Computed properties of BaSr3Ga4In4 (Pm)

This crystal was built from BaZnIn (C2/m) by replacing 75% of the Ba by Sr in an ordered pattern, then replacing Zn by Ga.

The geometry is from r2SCAN (500 eV cutoff) under symmetry constraints. Values from the hybrid HSE06, PBEsol and the machine-learned potential PET-OMat-S follow a separate relaxation.

Computing times, on virtual CPUs of a shared AMD EPYC server
Method | k-points | One run
r2SCAN | 6×4×4 | 2.9 min on 1 CPU
PBEsol | 6×4×4 | 93 s on 1 CPU
HSE06 | 6×4×4 | 1.8 min on 6 CPUs
PET-OMat-S | n/a | under 1 s on 1 CPU
One run is the wall time to compute the 12-atom cell from scratch, at fixed geometry with those k-points, plus any analysis of its bands, orbitals and charges, which differs between methods.

HSE06 tends to make a metal's bands too wide and its moments too large, so a GGA is often nearer to measurement. The density of states is a broadened average over interpolated bands, and can be 20% or more from the value at the Fermi level itself.

Property | r2SCAN | HSE06 | PBEsol | PET-OMat-S
Formation energy (eV/atom) | −0.561 | −0.504 | −0.495 | −0.460
Volume per atom (Å³) | 27.34 | 27.53 | 26.41 | 28.26
Bulk modulus (GPa) | n/a | n/a | 42 | 34
Density of states within 0.4 eV of E_F (states/eV per atom) | 0.29 | 0.25 | 0.36 | n/a
Highest phonon at Γ (cm⁻¹) | 170 | n/a | 172 | 154

It has no band gap in r2SCAN. It has none in HSE06 either.

At 0 K, r2SCAN finds no imaginary vibration at the zone centre.

The crystal is monoclinic (Pm). Its primitive cell in fractional coordinates:
a, b, c = 4.93, 8.226, 8.09 Å; α, β, γ = 90.08°, 90°, 90°
Ga 0 0.6542 0.0571
Ga 0.5 0.1495 0.564
Ga 0 0.3487 0.9381
Ga 0.5 0.8521 0.4411
In 0 0.6717 0.4304
In 0.5 0.1681 0.9223
In 0 0.3301 0.5746
In 0.5 0.8348 0.071
Sr 0 0.9512 0.7486
Sr 0 0.0447 0.252
Sr 0.5 0.5495 0.7516
Ba 0.5 0.4453 0.2491